Relaxed structures: TaMoSTe3

The amount of Bi in TaMoSTe3 was varied, by putting it in place of one Te atom (site 3 of 3) in cells of 24 and 12 atoms. In each cell the atoms and the lattice relaxed.

Bi substituting for Te (site 3 of 3) in TaMoSTe3 (P3m1), 8.33% Bi, relaxed in rev-vdW-DF2 (VASP):
{"group": "P3m1", "cell": {"a": 6.994, "c": 13.699}, "sites": [["Bi", "1a", 0, 0, 0.105], ["Mo", "1c", "2/3", "1/3", 0.2592], ["Mo", "3d", 0.1622, 0.3245, 0.2607], ["S", "1c", "2/3", "1/3", 0.6194], ["S", "3d", 0.1696, 0.3393, 0.6262], ["Ta", "1a", 0, 0, 0.7272], ["Ta", "3d", 0.5068, 0.0136, 0.7296], ["Te", "1a", 0, 0, 0.3969], ["Te", "1c", "2/3", "1/3", 0.8768], ["Te", "3d", 0.0016, 0.5008, 0.3929], ["Te", "3d", 0.1666, 0.3332, 0.8695], ["Te", "3d", 0.5002, 0.0003, 0.1264]]}

Bi substituting for Te (site 3 of 3) in TaMoSTe3 (P3m1), 16.7% Bi, relaxed in rev-vdW-DF2 (VASP):
12
Lattice="3.0164 1.7415 0 -3.0164 1.7415 0 0 0 27.5773" pbc="T T T"
Bi -1.005 1.742 1.537
Mo 1.005 1.742 3.714
Te -1.005 1.742 5.526
S 1.005 1.742 8.674
Ta -1.005 1.742 10.118
Te 1.005 1.742 12.071
Te -1.005 1.742 15.489
Mo 1.005 1.742 17.327
Te -1.005 1.742 19.163
S 1.005 1.742 22.336
Ta -1.005 1.742 23.777
Te 1.005 1.742 25.731
